Relaxed structures: Hf3MoN4

The amount of Nb in Hf3MoN4 was varied, by putting it in place of one Hf atom (site 1 of 3) in cells of 32 and 16 atoms. In each cell the atoms and the lattice relaxed.

Nb substituting for Hf (site 1 of 3) in Hf3MoN4 (Pmn21), 8.33% Nb, relaxed in LDA:
32
Lattice="-5.6909 -0.0005 -5.14 5.6909 -0.0005 -5.14 0 -5.9544 -5.1406" pbc="T T T"
Mo 0 -3.709 -12.89
N -1.435 -3.719 -11.154
N 1.435 -3.719 -11.154
Hf -2.845 -5.209 -10.268
Hf 0 -5.192 -10.254
Hf 2.845 -5.209 -10.268
Hf 0 -2.279 -10.309
N -1.41 -2.24 -8.582
N 1.41 -2.24 -8.582
N -4.291 -5.199 -8.545
N -1.405 -5.191 -8.541
N 1.405 -5.191 -8.541
N 4.291 -5.199 -8.545
Hf -2.846 -3.684 -7.733
Mo 0 -3.704 -7.714
Hf 2.846 -3.684 -7.733
Hf -2.847 -0.787 -7.695
Hf 0 -0.757 -7.684
Hf 2.847 -0.787 -7.695
N -1.417 -3.701 -6.002
N 1.417 -3.701 -6.002
N -4.248 -0.756 -5.976
N -1.431 -0.773 -5.969
N 1.431 -0.773 -5.969
N 4.248 -0.756 -5.976
Mo -2.839 -2.239 -5.17
Mo 2.839 -2.239 -5.17
Hf 0 -5.156 -5.126
Nb 0 -2.263 -5.145
N -1.396 -2.241 -3.452
N 1.396 -2.241 -3.452
Hf 0 -0.745 -2.58

Nb substituting for Hf (site 1 of 3) in Hf3MoN4 (Pmn21), 16.7% Nb, relaxed in LDA:
16
Lattice="0 0.0012 5.1213 5.6897 0 0 0 5.9404 0.0014" pbc="T T T"
Hf 2.845 0.744 0.01
Hf 0 0.772 0.022
N 1.402 0.763 1.733
N 4.288 0.763 1.733
N 1.395 3.704 1.679
N 4.294 3.704 1.679
Mo 0 2.252 2.545
Hf 2.845 2.261 2.539
Hf 0 5.187 2.563
Hf 2.845 5.162 2.573
N 1.412 2.248 4.261
N 4.278 2.248 4.261
N 1.428 5.169 4.297
N 4.262 5.169 4.297
Nb 0 3.678 5.108
Mo 2.845 3.711 5.095
